Relaxed structures: SnSiO4

In SnSiO4, every Sn atom was replaced by Ge or W. Each began in the structure of SnSiO4, and the atoms and the lattice relaxed within its symmetry.

SnSiO4 (Pnc2), unstable to distortion according to a learned potential, relaxed in PBE (GPAW):
{"group": "Pnc2", "cell": {"a": 4.879, "b": 4.519, "c": 5.515}, "sites": [["O", "4c", 0.2017, 0.2002, 0.8838], ["O", "4c", 0.3468, 0.7482, 0.1161], ["Si", "2b", 0.5, 0, 0.8251], ["Sn", "2a", 0, 0, 0.1751]]}

SnSiO4 (Pnc2), unstable to distortion according to a learned potential, relaxed in AM05 (VASP):
{"group": "Pnc2", "cell": {"a": 4.871, "b": 4.471, "c": 5.405}, "sites": [["O", "4c", 0.2008, 0.1987, 0.8822], ["O", "4c", 0.3503, 0.75, 0.1129], ["Si", "2b", 0.5, 0, 0.8334], ["Sn", "2a", 0, 0, 0.1764]]}

GeSiO4 (Pnc2), relaxed in AM05 (VASP):
{"group": "Pnc2", "cell": {"a": 4.648, "b": 4.207, "c": 5.188}, "sites": [["Ge", "2a", 0, 0, 0.1594], ["O", "4c", 0.182, 0.2221, 0.8831], ["O", "4c", 0.3406, 0.7389, 0.6139], ["Si", "2b", 0.5, 0, 0.8467]]}

WSiO4 (Pnc2), relaxed in PBE (GPAW):
{"group": "Pnc2", "cell": {"a": 5.188, "b": 4.283, "c": 5.152}, "sites": [["O", "4c", 0.1992, 0.1955, 0.8675], ["O", "4c", 0.3589, 0.7346, 0.6235], ["Si", "2b", 0.5, 0, 0.8553], ["W", "2a", 0, 0, 0.1627]]}

WSiO4 (Pnc2), relaxed in AM05 (VASP):
{"group": "Pnc2", "cell": {"a": 5.155, "b": 4.235, "c": 5.09}, "sites": [["O", "4c", 0.2006, 0.1945, 0.8666], ["O", "4c", 0.3599, 0.7343, 0.6238], ["Si", "2b", 0.5, 0, 0.8561], ["W", "2a", 0, 0, 0.163]]}

GeSiO4 (Pnc2), held on the lattice of SnSiO4, relaxed in r2SCAN (VASP):
{"group": "Pnc2", "cell": {"a": 4.83, "b": 4.477, "c": 5.441}, "sites": [["Ge", "2a", 0, 0, 0.1513], ["O", "4c", 0.1863, 0.2114, 0.8798], ["O", "4c", 0.3376, 0.7308, 0.6195], ["Si", "2b", 0.5, 0, 0.85]]}

GeSiO4 (Pnc2), held on the lattice of SnSiO4, relaxed in PBE (GPAW):
{"group": "Pnc2", "cell": {"a": 4.879, "b": 4.518, "c": 5.515}, "sites": [["Ge", "2a", 0, 0, 0.1491], ["O", "4c", 0.1874, 0.2119, 0.8802], ["O", "4c", 0.3366, 0.7303, 0.6174], ["Si", "2b", 0.5, 0, 0.8558]]}

GeSiO4 (Pnc2), held on the lattice of SnSiO4, relaxed in AM05 (VASP):
{"group": "Pnc2", "cell": {"a": 4.871, "b": 4.471, "c": 5.405}, "sites": [["Ge", "2a", 0, 0, 0.1504], ["O", "4c", 0.1858, 0.2121, 0.8799], ["O", "4c", 0.3384, 0.7302, 0.6176], ["Si", "2b", 0.5, 0, 0.8546]]}
